Rb2TlInTe2 (Pm)

This crystal was built from CsTlTe (P3m1) by making a 2 + 2 superlattice of Tl and In (10-10) planes (on the ordered crystal's own axes), then replacing Cs by Rb.

We optimised the atoms and lattice with plane-wave r2SCAN in our DFT code, keeping the symmetry. For comparison we relaxed it with the hybrid HSE06 (VASP) and PBEsol (our DFT code).

Computing times, on virtual CPUs of a shared AMD EPYC server
Method | k-points | One run
r2SCAN (our DFT code) | 5×4×2 | 2.2 min on 1 CPU
PBEsol (our DFT code) | 5×4×2 | 91 s on 1 CPU
r2SCAN+SOC (our DFT code) | 5×4×2 | 95 s on 4 CPUs
DD-r2SCANH (our DFT code) | 3×2×1 | 64 s on 2 CPUs
HSE06 (VASP) | 3×3×1 | not given
One run is the wall time to compute the 12-atom cell from scratch, at fixed geometry with those k-points, plus any analysis of its bands, orbitals and charges, which differs between methods. One run of DD-r2SCANH (our DFT code) leaves out the run for its permittivity. Semilocal runs correct the energies, forces and stresses of HSE06 (VASP) for a coarse k-mesh, and a single run's time leaves them out.

Spin-orbit coupling is left out of the properties listed below, though the crystal holds Te and Tl. The HSE06 k-mesh is coarse, which can put its gap about 0.05 eV off.

The crystal is monoclinic (Pm). Its primitive cell in POSCAR format:
Rb2TlInTe2
1.0
4.7742 0 0
0 6.4432 0.0012
0 0.003 16.5091
Te Rb In Tl
4 4 2 2
Direct
0 0.3632 0.1669
0 0.355 0.6665
0.5 0.3661 0.4118
0.5 0.3517 0.9215
0 0.9935 0.005
0 0.0072 0.495
0.5 0.9968 0.2484
0.5 0.0039 0.7517
0.5 0.5834 0.0834
0 0.5901 0.3311
0.5 0.5953 0.5831
0 0.5891 0.8358

At 0 K, r2SCAN finds a vibration that is very soft or unstable.

Method | Band gap (eV) | Formation energy (eV/atom) | Volume per atom (Å³) | Bulk modulus (GPa)
r2SCAN | 1.32 | −0.749 | 42.32 | n/a
HSE06 | 1.49 | −0.681 | 43.24 | n/a
PBEsol | 1.06 | −0.561 | 40.50 | 15

In r2SCAN the gap is indirect; the valence edge is mainly Te p and In s. GAM in the program VASP disagrees on the volume per atom, giving 47.35 Å³. The hybrid DD-r2SCANH in our DFT code disagrees on the band gap, giving 1.91 eV. G0W0@r2SCAN in the program VASP has no result, as it failed a test of convergence. evGW0@r2SCAN in the program VASP has no result, as it failed a test of convergence.